Relaxed structures: Al

One point defect at a time was put into pure Al: Al vacancy; O interstitial; N interstitial. The perfect cell has 36 atoms. Its lattice was held, and the atoms relaxed.

A neutral O interstitial in Al (P63/mmc), 36-atom cell, relaxed in PBEsol (VASP):
{"group": "P3m1", "cell": {"a": 8.523, "c": 9.343}, "sites": [["Al", "1a", 0, 0, 0.3723], ["Al", "1a", 0, 0, 0.8757], ["Al", "1b", "1/3", "2/3", 0.3749], ["Al", "1b", "1/3", "2/3", 0.8755], ["Al", "1c", "2/3", "1/3", 0.3663], ["Al", "1c", "2/3", "1/3", 0.892], ["Al", "3d", 0.2187, 0.1094, 0.6257], ["Al", "3d", 0.2216, 0.4432, 0.6256], ["Al", "3d", 0.222, 0.444, 0.1264], ["Al", "3d", 0.2224, 0.1112, 0.1253], ["Al", "3d", 0.5448, 0.0895, 0.6316], ["Al", "3d", 0.5541, 0.1082, 0.1271], ["Al", "6e", 0.0002, 0.332, 0.3755], ["Al", "6e", 0.3337, 0.0013, 0.8762], ["O", "1c", "2/3", "1/3", 0.5739]]}
